Crystal record: CaPdNiP2 (I-4m2)

The starting structure is a calculated one from the Open Quantum Materials Database.

Method
Structure relaxed by r2SCAN in a DFT program. Relaxed separately: the hybrid HSE06.

Computing times, on virtual CPUs of a shared AMD EPYC server
Method | k-points | One run
r2SCAN | 10×10×10 | 55 s on 1 CPU
r2SCAN+SOC | 10×10×10 | 1.9 min on 1 CPU
HSE06 | 8×8×8 | 84 s on 4 CPUs
One run is the wall time to compute the 5-atom cell from scratch, at fixed geometry with those k-points, plus any analysis of its bands, orbitals and charges, which differs between methods.

The properties listed below are for a state with no moment on Ni. The formation energy's elemental references include orthorhombic P. The plasma energy is the unscreened one, from the bands' slopes on the Fermi surface, which was sampled on a fine grid of its own, and not on the k-mesh. It is not the plasmon's energy, which is shifted by transitions between bands. Among metals that have been measured, Drude fits to optical data mostly come within 10% of such values for simple and noble metals. They are up to about 40% lower for transition metals and their compounds, and lower still for strongly correlated ones. The mean over directions is a root mean square. The resistivity is only the part that phonons cause in a perfect, ordered crystal, by the Boltzmann equation with harmonic phonons and no thermal expansion. In tests, half of 74 compounds measured 1.1 to 2 times r2SCAN's value, or 1.2 to 2.1 times PBEsol's, in part from their defects. A quarter measured more, carbides often several times as much, and a few about a third less than was computed. The mean over directions is the inverse of the mean conductivity, and is near a polycrystal's value. HSE06 tends to make a metal's bands too wide and its moments too large, so a GGA is often nearer to measurement.

Structure
The crystal is tetragonal (I-4m2). Its primitive cell in extended XYZ format, in Å:
5
Lattice="0 -4.024 0 -4.024 0 0 2.012 -2.012 -4.7654" pbc="T T T"
P -2.012 -2.012 -1.113
P 0 -4.024 -3.652
Ca 0 0 0
Ni 0 -2.012 -2.383
Pd -2.012 -4.024 -2.383

Stability
At 0 K, r2SCAN finds no imaginary vibration in a supercell of 320 atoms.

Properties
Formation energy (eV/atom): r2SCAN gives −0.879, HSE06 gives −0.895
Volume per atom (Å³): r2SCAN gives 15.43, HSE06 gives 15.37
Resistivity from phonons at 300 K (mean over directions), in μΩ cm: r2SCAN gives 19.5
Drude plasma energy (mean over directions), in eV: r2SCAN gives 4.81

It has no band gap in r2SCAN, and the states at the Fermi level are mainly Ni d and P p. It has none in HSE06 either.